Relaxed structures: LaPt6Ge3Si

One point defect at a time was put into LaPt6Ge3Si: Ge vacancy; Pt vacancy (4-fold site). The perfect cell has 33 atoms. Its lattice was held, and the atoms relaxed.

LaPt6Ge3Si (P-6m2), relaxed in r2SCAN:
{"group": "P-6m2", "cell": {"a": 7.24, "c": 4.035}, "sites": [["Ge", "3k", 0.3867, 0.1934, 0.5], ["La", "1a", 0, 0, 0], ["Pt", "3j", 0.5307, 0.0615, 0], ["Pt", "3k", 0.1999, 0.3997, 0.5], ["Si", "1c", "1/3", "2/3", 0]]}

LaPt6Ge3Si (P-6m2), relaxed in PBEsol:
{"group": "P-6m2", "cell": {"a": 7.205, "c": 4.009}, "sites": [["Ge", "3k", 0.3869, 0.1935, 0.5], ["La", "1a", 0, 0, 0], ["Pt", "3j", 0.531, 0.0619, 0], ["Pt", "3k", 0.2004, 0.4009, 0.5], ["Si", "1c", "1/3", "2/3", 0]]}

A neutral Ge vacancy in LaPt6Ge3Si (P-6m2), 33-atom cell, relaxed in r2SCAN:
32
Lattice="7.24 0 4.0349 -3.62 6.27 4.0349 -3.62 -6.27 4.0349" pbc="T T T"
Pt -1.448 -3.334 4.022
Pt 1.507 -3.293 4.029
Si -3.605 -2.116 4.048
Si 3.604 -2.081 4.035
La 0.03 -0.017 4.035
Pt 3.605 0.341 4.04
Pt 2.164 2.921 4.048
Pt -2.154 2.953 4.004
Pt -3.635 0.389 4.065
Ge -1.381 -5.066 6.022
Pt 3.618 -3.7 6.045
Pt -2.132 -1.3 6.039
Ge -2.144 1.191 6.047
Pt -0.038 2.451 6.04
Ge 3.59 3.842 6.045
Ge -3.611 3.878 6.017
Pt -1.424 5.013 5.979
Pt -3.56 -3.773 6.066
Ge 0.077 -2.541 6.083
Pt 2.186 -1.273 6.126
Pt -5.088 -1.243 6.052
Pt 5.099 -1.193 6.064
Ge -5.152 1.24 6.059
Ge 2.076 1.188 6.088
Ge 5.137 1.262 6.058
Pt 1.393 4.987 6.06
La 3.454 -6.157 7.961
Pt 1.528 -3.364 8.08
Si -3.59 -2.09 8.057
Pt -3.563 0.359 8.06
Pt 2.116 2.959 8.07
La -0.18 0.087 8.178

A neutral Ge vacancy in LaPt6Ge3Si (P-6m2), 33-atom cell, relaxed in PBEsol:
32
Lattice="7.205 0 4.0087 -3.6025 6.2397 4.0087 -3.6025 -6.2397 4.0087" pbc="T T T"
Pt -1.441 -3.313 3.993
Si -3.591 -2.107 4.018
Si 3.585 -2.07 4.009
La 0.025 -0.015 4.009
Pt -3.615 0.389 4.033
Pt 3.606 0.356 4.011
Pt -2.144 2.936 3.985
Pt 2.148 2.905 4.025
Ge -1.376 -5.039 5.989
Pt -3.547 -3.754 6.023
Pt 3.573 -3.702 6.007
Ge 0.074 -2.529 6.037
Pt -2.125 -1.291 6.003
Pt -5.043 -1.248 6.013
Pt 5.057 -1.206 6.024
Ge -5.132 1.231 6.02
Ge -2.129 1.193 6.009
Ge 2.074 1.188 6.042
Ge 5.107 1.247 6.017
Pt -0.029 2.463 6.003
Ge -3.595 3.85 5.984
Ge 3.573 3.829 6.006
Pt -1.414 4.984 5.956
Pt 1.39 4.997 6.019
Pt 2.181 -1.267 6.07
La 3.454 -6.139 7.92
Pt 1.508 -3.349 8.02
Si -3.574 -2.076 8.008
Pt -3.551 0.369 8.014
Pt -2.107 2.939 8.015
Pt 2.104 2.945 8.017
La -0.161 0.078 8.115

A neutral Pt vacancy (4-fold site) in LaPt6Ge3Si (P-6m2), 33-atom cell, relaxed in r2SCAN:
32
Lattice="7.24 0 4.0349 -3.62 6.27 4.0349 -3.62 -6.27 4.0349" pbc="T T T"
Pt -1.466 -3.3 4.031
La -0.023 0.014 4.035
Pt 3.66 0.384 4.019
Pt 2.125 2.92 4.039
Pt -2.15 2.985 4.002
La -3.589 6.242 4.035
Si -3.648 -2.068 4.075
Pt -3.641 -3.71 6.03
Ge -0.014 -2.433 6.046
Pt 2.164 -1.231 6.046
Ge 5.139 1.246 6.032
Pt -0.016 2.515 6.048
Ge 3.828 3.975 6.05
Pt 1.47 4.988 6.017
Ge 1.546 -5.072 6.052
Ge -1.52 -5.041 6.058
Pt 3.656 -3.766 6.087
Pt -2.228 -1.262 6.075
Pt 5.054 -1.244 6.056
Ge -5.149 0.968 6.055
Ge -2.13 1.196 6.073
Ge 2.13 1.263 6.054
Ge -3.649 3.794 6.051
Pt -1.472 5.011 6.059
Si -3.654 -2.077 8.03
Pt 1.462 -3.255 8.083
La 0.04 -0.013 8.07
Pt -3.69 0.361 8.056
Pt 3.58 0.369 8.103
Pt -2.123 2.909 8.085
Pt 2.125 2.953 8.07
Si 0.004 4.178 8.07

A neutral Pt vacancy (4-fold site) in LaPt6Ge3Si (P-6m2), 33-atom cell, relaxed in PBEsol:
32
Lattice="7.205 0 4.0087 -3.6025 6.2397 4.0087 -3.6025 -6.2397 4.0087" pbc="T T T"
Pt -1.468 -3.302 4.007
Si -3.638 -2.06 4.049
La -0.024 0.014 4.009
Pt 3.63 0.381 3.996
Pt 2.126 2.922 4.011
Pt -2.14 2.963 3.986
La -3.585 6.22 4.021
Ge -1.518 -5.012 6.023
Ge 1.537 -5.047 6.013
Pt 3.647 -3.751 6.04
Pt -3.634 -3.681 5.998
Ge -0.021 -2.42 6.003
Pt -2.232 -1.252 6.028
Pt 2.159 -1.233 6.005
Pt 5.024 -1.248 6.022
Ge -5.131 0.924 6.018
Ge -2.12 1.201 6.027
Ge 5.105 1.235 5.999
Ge 2.125 1.259 6.01
Pt -0.009 2.513 6.004
Ge -3.63 3.77 6.016
Ge 3.839 3.982 6.008
Pt -1.455 4.987 6.021
Pt 1.47 4.957 5.986
Pt 1.454 -3.26 8.019
Si -3.638 -2.059 7.977
La 0.026 -0.005 8.005
Pt -3.655 0.371 8.015
Pt 3.569 0.372 8.04
Pt -2.118 2.906 8.03
Pt 2.127 2.932 8.017
Si 0.013 4.153 8.017
